Relaxed structures: SiSe2

One point defect at a time was put into SiSe2: Si vacancy; Se-on-Si antisite; F interstitial. The perfect cell has 36 atoms. Its lattice was held, and the atoms relaxed.

A neutral F interstitial in SiSe2 (Ibam), 36-atom cell, spin-polarized, relaxed in PBE+D3(BJ):
37
Lattice="-8.7879 4.7426 2.919 -8.7879 -4.7426 -2.919 0 -9.4851 5.838" pbc="T T T"
Si -8.844 -4.726 -1.559
Se -7.554 -5.956 -0.132
Se -10.179 -3.581 -0.081
Se -7.236 -1.172 -0.075
Se -4.069 -3.176 0.072
Se -12.948 -1.01 0.165
F -4.648 -5.935 0.615
Si -3.512 -5.037 1.444
Si -14.671 -4.929 1.424
Si -8.83 -4.77 1.35
Si -5.896 -0.069 1.428
Si -11.625 0.204 1.606
Se -7.068 -8.301 2.815
Se -13.174 -3.95 2.817
Se -1.884 -3.652 2.788
Se -7.551 -3.485 2.76
Se -4.649 -1.39 2.835
Se -10.059 3.553 2.762
Se -16.053 -5.983 2.927
Se -10.003 -6.027 2.865
Se -7.13 1.138 2.935
Se -10.346 -10.558 3.053
Se -12.921 -8.13 3.099
Se -10.448 -1.067 3.105
Se -4.378 -5.967 3.376
Si -5.848 -9.497 4.345
Si -14.599 -4.877 4.334
Si -8.761 -4.708 4.274
Si -11.618 -9.352 4.527
Si -2.927 -4.664 4.523
Se -7.377 -5.795 5.747
Se -10.116 -3.545 5.719
Se -16.313 -8.215 5.788
Se -4.551 -8.348 5.857
Se -13.336 -6.026 5.867
Se -10.258 -8.187 5.969
Si -8.762 -4.673 7.194
